DyNi2Al3 (P6/mmm)

The starting structure is Materials Project mp-1212853.

VASP relaxed the atoms and the lattice in PBE, with PBE PAW potentials (Al, Ni_pv, Dy_3), a 520 eV cutoff, Gaussian smearing of 0.1 eV and 4×4×7 k-points along the computed cell's own vectors. The spins are collinear and spin–orbit coupling is left out, so no moment has an orbital part. An atom's moment is the part within a sphere round it, so the atoms' moments needn't add up to the cell's.

Computing times, on virtual CPUs of a shared Intel Xeon server
Method | k-points | Work | Runs | Total CPU time
PBE (VASP) | 4×4×7 | 1 cell of 18 atoms, relaxed | 5 | 2.2 h
A total includes any relaxation, mostly from another method's geometry, and further runs for band edges, spin states, other properties or references, whose cells and meshes can differ.

The 4f electrons of Dy are frozen in the core, as in Dy³⁺, so no computed moment includes theirs. By Hund's rules the free ion has 10 μB, from spin and orbit together, and a crystal's field can lower that. The PBE formation energy is against the pure elements, each relaxed by the same method, and has no fitted corrections. In a test on known compounds, such values lay typically 0.05 eV per atom from measured enthalpies, and over 0.18 in one case of ten. It doesn't show whether the crystal is stable against other compounds.

The crystal is hexagonal (P6/mmm). Its 18-atom cell in fractional coordinates:
a, b, c = 9.007, 9.007, 4.065 Å; α, β, γ = 90°, 90°, 120°
Al 0 0.5 0
Al 0.5 0.5 0
Al 0.5 0 0
Al 0 0.7032 0.5
Al 0 0.2968 0.5
Al 0.2968 0.2968 0.5
Al 0.7032 0.7032 0.5
Al 0.7032 0 0.5
Al 0.2968 0 0.5
Ni 0.3636 0.1818 0
Ni 0.6364 0.8182 0
Ni 0.8182 0.1818 0
Ni 0.1818 0.8182 0
Ni 0.8182 0.6364 0
Ni 0.1818 0.3636 0
Dy 0.6667 0.3333 0.5
Dy 0.3333 0.6667 0.5
Dy 0 0 0

Spin moments in μB, without the 4f electrons of Dy, in the same order of atoms:
PBE: 0.00 0.00 0.00 0.00 0.00 0.00 0.00 0.00 0.00 0.00 0.00 0.00 0.00 0.00 0.00 0.00 0.00 0.00

Property | Method and value
Net spin moment of the 18-atom cell, without the 4f electrons of Dy | PBE gives 0.00 μB
Formation energy | PBE gives −0.659 eV/atom
Volume | PBE gives 15.87 Å³ per atom

In PBE the state given has no atom with a moment of 0.1 μB or more, and no gap or one of under 0.1 eV. Its spins started with sizes of 1.5 μB on Ni. The crystal was first relaxed from a start with parallel spins, and two other patterns of signs were then tried at that geometry. Both ended with much the same moments as the first. An order that wasn't tried may lie lower. The relaxation kept the symmetry of the atoms and their starting spins. Any distortions of under 0.02 Å were then averaged out.